Computed properties of CaCuC2 (Amm2)

CaCuC2 was derived from CaNiC2 (Amm2) by replacing Ni by Cu.

Our DFT code relaxed the cell in r2SCAN, with our DFT code's soft PAW datasets, plane waves to 500 eV, Gaussian smearing of 0.1 eV. A copy was also relaxed with the hybrid HSE06 (our DFT code).

Computing times, on virtual CPUs of a shared AMD EPYC server
Method | k-points | One run
r2SCAN (our DFT code) | 11×11×11 | 54 s on 1 CPU
r2SCAN (VASP) | 11×11×11 | not given
r2SCAN+rVV10 (our DFT code) | 11×11×11 | 28 s on 1 CPU
HSE03 (our DFT code) | 9×9×9 | 34 s on 4 CPUs
HSE06 (our DFT code) | 9×9×9 | 35 s on 4 CPUs
One run is the wall time to compute the 4-atom cell from scratch, at fixed geometry with those k-points, plus any analysis of its bands, orbitals and charges, which differs between methods.

The formation energy's elemental references include diamond-cubic C. The plasma energy is the unscreened one, from the bands' slopes on the Fermi surface, which was sampled on a fine grid of its own, and not on the k-mesh. It is not the plasmon's energy, which is shifted by transitions between bands. Among metals that have been measured, Drude fits to optical data mostly come within 10% of such values for simple and noble metals. They are up to about 40% lower for transition metals and their compounds, and lower still for strongly correlated ones. The mean over directions is a root mean square. The product ρλ of resistivity and mean free path follows from the Fermi surface alone, which was sampled on a fine grid of its own, and not on the k-mesh. It assumes one mean free path λ for all electrons, and gives neither ρ nor λ by itself. The smaller it is, the less resistivity a thin film's or wire's surfaces add. As a guide to real films it is rough: among metals that have been measured, fits to resistivity against thickness match it for some, and are larger for most, at times tenfold. The mean over directions is a harmonic one. HSE06 tends to make a metal's bands too wide and its moments too large, so a GGA is often nearer to measurement.

Formation energy (eV/atom): r2SCAN gives −0.048, HSE06 gives 0.113
Volume per atom (Å³): r2SCAN gives 13.07, HSE06 gives 13.34
Drude plasma energy (mean over directions), in eV: r2SCAN gives 3.85
Resistivity times mean free path, ρλ (mean over directions), in 10⁻¹⁶ Ω m²: r2SCAN gives 17.4

It has no band gap in r2SCAN. It has none in HSE03 or HSE06 either.

At 0 K, PBEsol in our DFT code finds no imaginary vibration in a supercell of 256 atoms.

data_CaCuC2
_symmetry_space_group_name_H-M 'Amm2'
_symmetry_Int_Tables_number 38
_cell_length_a 3.735
_cell_length_b 4.59
_cell_length_c 6.098
_cell_angle_alpha 90
_cell_angle_beta 90
_cell_angle_gamma 90
loop_
_atom_site_label
_atom_site_fract_x
_atom_site_fract_y
_atom_site_fract_z
C1 0.5 0.1438 0.3037
Ca1 0 0 0.0068
Cu1 0.5 0 0.6266